Relaxed structures: Zr2Zn3

Films of Zr2Zn3 were cut with (100) or (110) faces. Each has the bulk's composition, and bare surfaces. The in-plane lattice was held at the bulk's, and all atoms relaxed.

Zr2Zn3 (Fdd2), relaxed in r2SCAN+rVV10:
{"group": "Fdd2", "cell": {"a": 9.349, "b": 13.696, "c": 5.463}, "sites": [["Zn", "8a", 0, 0, 0.1719], ["Zn", "16b", 0.0742, 0.1192, 0.5034], ["Zr", "16b", 0.0818, 0.1978, 0.9991]]}

The (100) surface of Zr2Zn3 (Fdd2), 9.3 Å film, relaxed in r2SCAN+rVV10:
20
Lattice="7.3744 -0.0157 0 -2.0119 5.0779 0 0 0 21.4424" pbc="T T F"
Zn 3.859 4.38 6.518
Zr 3.967 1.495 6.703
Zn -1.311 3.396 7.381
Zn 1.466 0.669 7.777
Zr 1.536 3.611 7.953
Zr 6.168 0.942 8.847
Zn 4.15 3.128 8.97
Zn 3.314 0.87 9.565
Zn 1.142 1.975 10.177
Zr -0.872 4.11 10.271
Zr 2.815 4.102 11.172
Zn 4.829 1.967 11.265
Zn 7.001 0.862 11.877
Zn 0.463 3.136 12.472
Zr 2.481 0.95 12.595
Zr 5.223 3.603 13.489
Zn 5.153 0.662 13.665
Zn 2.376 3.389 14.061
Zr 0.279 1.503 14.74
Zn 0.172 4.387 14.924

The (110) surface of Zr2Zn3 (Fdd2), 7.7 Å film, relaxed in r2SCAN:
20
Lattice="5.4844 0 0 0 8.3176 0 0 0 20.2339" pbc="T T F"
Zn 5.273 3.319 6.869
Zr 0.065 6.345 6.853
Zr 1.371 0.982 7.517
Zn 4.172 0.33 7.622
Zn 2.539 6.84 8.05
Zn 3.578 2.556 8.51
Zn 4.06 4.948 8.605
Zr 1.348 4.145 8.994
Zr 0.043 7.11 9.732
Zn 0.06 1.664 9.771
Zr 2.785 0.721 10.502
Zn 2.802 6.167 10.463
Zr 4.09 3.686 11.24
Zn 1.318 2.883 11.628
Zn 0.835 5.275 11.723
Zn 5.281 0.991 12.183
Zn 1.43 7.501 12.612
Zr 4.113 6.849 12.717
Zr 2.807 1.486 13.381
Zn 2.531 4.512 13.365

The (110) surface of Zr2Zn3 (Fdd2), 7.7 Å film, relaxed in PBEsol:
20
Lattice="5.4265 0 0 0 8.2657 0 0 0 20.2339" pbc="T T F"
Zn 5.24 3.304 6.87
Zr 0.086 6.32 6.91
Zr 1.358 0.973 7.526
Zn 4.13 0.336 7.646
Zn 2.52 6.804 8.094
Zn 3.512 2.555 8.495
Zn 4.018 4.919 8.632
Zr 1.318 4.135 9.012
Zn 0.05 1.654 9.75
Zr 0.037 7.071 9.751
Zr 2.751 0.711 10.483
Zn 2.763 6.128 10.483
Zr 4.031 3.647 11.222
Zn 1.305 2.863 11.602
Zn 0.799 5.227 11.739
Zn 5.234 0.978 12.14
Zn 1.417 7.446 12.588
Zr 4.071 6.809 12.708
Zr 2.8 1.462 13.324
Zn 2.526 4.478 13.363

The (110) surface of Zr2Zn3 (Fdd2), 7.7 Å film, relaxed in r2SCAN+rVV10:
20
Lattice="5.462 0 0 0 8.2928 0 0 0 20.2339" pbc="T T F"
Zn 5.237 3.309 6.873
Zr 0.064 6.327 6.855
Zr 1.373 0.989 7.503
Zn 4.162 0.335 7.636
Zn 2.528 6.827 8.068
Zn 3.562 2.554 8.522
Zn 4.044 4.937 8.614
Zr 1.34 4.135 8.993
Zr 0.043 7.091 9.736
Zn 0.063 1.659 9.761
Zr 2.774 0.716 10.498
Zn 2.794 6.149 10.473
Zr 4.071 3.673 11.241
Zn 1.313 2.87 11.62
Zn 0.831 5.254 11.712
Zn 5.259 0.981 12.166
Zn 1.431 7.472 12.598
Zr 4.104 6.819 12.731
Zr 2.795 1.48 13.379
Zn 2.506 4.498 13.36
